Relaxed structures: Al2NP

In Al2NP, one N atom in 8 was replaced by C, O or Ge. All runs used one cell of 32 atoms, in which the atoms and the lattice relaxed.

C substituting for N in Al2NP (P-4m2), 1 in 8, relaxed in r2SCAN:
{"group": "I-42m", "cell": {"a": 9.721, "c": 10.077}, "sites": [["Al", "8i", 0.1247, 0.1247, 0.5985], ["Al", "8i", 0.1251, 0.1251, 0.0984], ["Al", "16j", 0.1248, 0.3744, 0.9025], ["C", "2a", 0, 0, 0], ["N", "2b", 0, 0, 0.5], ["N", "4c", 0, 0.5, 0], ["N", "8i", 0.2484, 0.2484, 0.5004], ["P", "16j", 0.0009, 0.2512, 0.2517]]}

C substituting for N in Al2NP (P-4m2), 1 in 8, relaxed in PBEsol:
{"group": "I-42m", "cell": {"a": 9.701, "c": 10.091}, "sites": [["Al", "8i", 0.1246, 0.1246, 0.5978], ["Al", "8i", 0.1254, 0.1254, 0.0976], ["Al", "16j", 0.1247, 0.3744, 0.9035], ["C", "2a", 0, 0, 0], ["N", "2b", 0, 0, 0.5], ["N", "4c", 0, 0.5, 0], ["N", "8i", 0.2483, 0.2483, 0.5005], ["P", "16j", 0.001, 0.2513, 0.2516]]}

O substituting for N in Al2NP (P-4m2), 1 in 8, relaxed in r2SCAN:
{"group": "I-42m", "cell": {"a": 9.909, "c": 9.658}, "sites": [["Al", "8i", 0.1233, 0.1233, 0.5974], ["Al", "8i", 0.1322, 0.1322, 0.0979], ["Al", "16j", 0.1232, 0.374, 0.4029], ["N", "2b", 0, 0, 0.5], ["N", "4c", 0, 0.5, 0], ["N", "8i", 0.2473, 0.2473, 0.4994], ["O", "2a", 0, 0, 0], ["P", "16j", 0.0013, 0.2493, 0.7525]]}

O substituting for N in Al2NP (P-4m2), 1 in 8, relaxed in PBEsol:
{"group": "I-42m", "cell": {"a": 9.925, "c": 9.603}, "sites": [["Al", "8i", 0.1233, 0.1233, 0.5967], ["Al", "8i", 0.1319, 0.1319, 0.0964], ["Al", "16j", 0.1231, 0.3738, 0.4037], ["N", "2b", 0, 0, 0.5], ["N", "4c", 0, 0.5, 0], ["N", "8i", 0.247, 0.247, 0.4991], ["O", "2a", 0, 0, 0], ["P", "16j", 0.0014, 0.2492, 0.7528]]}

Ge substituting for N in Al2NP (P-4m2), 1 in 8, relaxed in r2SCAN:
{"group": "I-42m", "cell": {"a": 10.044, "c": 9.862}, "sites": [["Al", "8i", 0.1179, 0.1179, 0.6016], ["Al", "8i", 0.1553, 0.1553, 0.1129], ["Al", "16j", 0.1209, 0.3741, 0.4037], ["Ge", "2a", 0, 0, 0], ["N", "2b", 0, 0, 0.5], ["N", "4c", 0, 0.5, 0], ["N", "8i", 0.236, 0.236, 0.5004], ["P", "16j", 0.0016, 0.2534, 0.7502]]}

Ge substituting for N in Al2NP (P-4m2), 1 in 8, relaxed in PBEsol:
{"group": "I-42m", "cell": {"a": 10.056, "c": 9.799}, "sites": [["Al", "8i", 0.1175, 0.1175, 0.6013], ["Al", "8i", 0.1566, 0.1566, 0.1125], ["Al", "16j", 0.1203, 0.3735, 0.4052], ["Ge", "2a", 0, 0, 0], ["N", "2b", 0, 0, 0.5], ["N", "4c", 0, 0.5, 0], ["N", "8i", 0.2349, 0.2349, 0.4996], ["P", "16j", 0.0023, 0.2534, 0.7512]]}
